Computed properties of RhCoCuAl (F-43m)

This crystal was built from RuCoCuAl (F-43m; itself made from RuCoAl2 by substitution) by replacing Ru by Rh.

Method
The geometry is from PBEsol (VASP, 500 eV cutoff) under symmetry constraints. Values from the machine-learned potential MACE-MPA-0 and PBE (GPAW) follow a separate relaxation.

Computing times, on virtual CPUs of a shared server
Method | k-points | One run
PBEsol (VASP) | 12×12×12 | not given
PBE (GPAW) | 12×12×12 | 2.6 min on 2 CPUs
MACE-MPA-0 | n/a | under 1 s on 1 CPU
One run is the wall time to compute the 4-atom cell from scratch, at fixed geometry with those k-points, plus any analysis of its bands, orbitals and charges, which differs between methods.

The plasma energy is the unscreened one, from the bands' slopes on the Fermi surface, which was sampled on a fine grid of its own, and not on the k-mesh. It is not the plasmon's energy, which is shifted by transitions between bands. Among metals that have been measured, Drude fits to optical data mostly come within 10% of such values for simple and noble metals. They are up to about 40% lower for transition metals and their compounds, and lower still for strongly correlated ones. Bulk RhCoCuAl was computed with parallel spins. At its relaxed geometry under PBEsol, the lower of two antiparallel starts ends about 25 meV per magnetic atom higher, and no other order was tried.

Properties
Property | Method and value
Formation energy (eV/atom) | PBEsol gives −0.318, MACE-MPA-0 gives −0.342, PBE gives −0.303
Spin moment per atom (μB) | PBEsol gives 0.26, PBE gives 0.27
Volume per atom (Å³) | PBEsol gives 12.08, MACE-MPA-0 gives 12.64, PBE gives 12.64
Drude plasma energy (mean over directions), in eV | PBEsol gives 4.58

It has no band gap in PBEsol, and the states at the Fermi level are mainly Co d and Rh d.

Stability
At 0 K, PBEsol finds no imaginary vibration at the zone centre.

Structure
The crystal is cubic, F-43m (No. 216), with a = 5.781 Å. Its sites are Al 4c (1/4, 1/4, 1/4); Co 4a (0, 0, 0); Cu 4d (1/4, 1/4, 3/4); Rh 4b (0, 0, 1/2).